Crystal record: Ta3Nb5 (Im-3m)

Ta3Nb5 was modelled from Ta3Mo5 (Im-3m) by replacing Mo by Nb.

The geometry is from r2SCAN (500 eV cutoff) under symmetry constraints. Values from the hybrid HSE06, PBEsol and the hybrid HSE12+SOC follow a separate relaxation.

Computing times, on virtual CPUs of a shared AMD EPYC server
Method | k-points | One run
r2SCAN | 9×9×9 | 37 s on 1 CPU
PBEsol | 9×9×9 | 22 s on 1 CPU
r2SCAN+SOC | 9×9×9 | 70 s on 1 CPU
HSE06 | 7×7×7 | 29 s on 8 CPUs
HSE12+SOC | 7×7×7 | 2.4 min on 16 CPUs
One run is the wall time to compute the 8-atom cell from scratch, at fixed geometry with those k-points, plus any analysis of its bands, orbitals and charges, which differs between methods.

r2SCAN: This metal's shear constants change too much with the k-mesh or smearing to give. HSE06 tends to make a metal's bands too wide and its moments too large, so a GGA is often nearer to measurement. HSE12+SOC tends to make a metal's bands too wide and its moments too large, so a GGA is often nearer to measurement. HSE12 is a refit of the screened hybrid HSE06, with more exact exchange. The density of states is a broadened average over interpolated bands, and can be 20% or more from the value at the Fermi level itself.

data_Ta3Nb5
_symmetry_space_group_name_H-M 'Im-3m'
_symmetry_Int_Tables_number 229
_cell_length_a 6.609
_cell_length_b 6.609
_cell_length_c 6.609
_cell_angle_alpha 90
_cell_angle_beta 90
_cell_angle_gamma 90
loop_
_atom_site_label
_atom_site_fract_x
_atom_site_fract_y
_atom_site_fract_z
Nb1 0 0 0
Nb2 0.25 0.25 0.25
Ta1 0 0 0.5

Property | r2SCAN | HSE06 | PBEsol | HSE12+SOC
Formation energy (eV/atom) | 0.002 | −0.004 | −0.001 | n/a
Volume per atom (Å³) | 18.04 | 17.98 | 17.59 | 17.96
Bulk modulus (GPa) | 186 | 191 | 191 | n/a
Density of states within 0.4 eV of E_F (states/eV per atom) | 1.36 | 1.15 | 1.38 | 1.07
Shear modulus (GPa) | n/a | n/a | 47 | n/a
Debye temperature from elasticity (K) | n/a | n/a | 257 | n/a

It has no band gap in r2SCAN, and the states at the Fermi level are mainly Nb d and Ta d. It has none in HSE06 or HSE12+SOC either. The machine-learned potential PET-OMat-S disagrees on the shear modulus, giving 16 GPa.

At 0 K, PBEsol finds no imaginary vibration at the zone centre.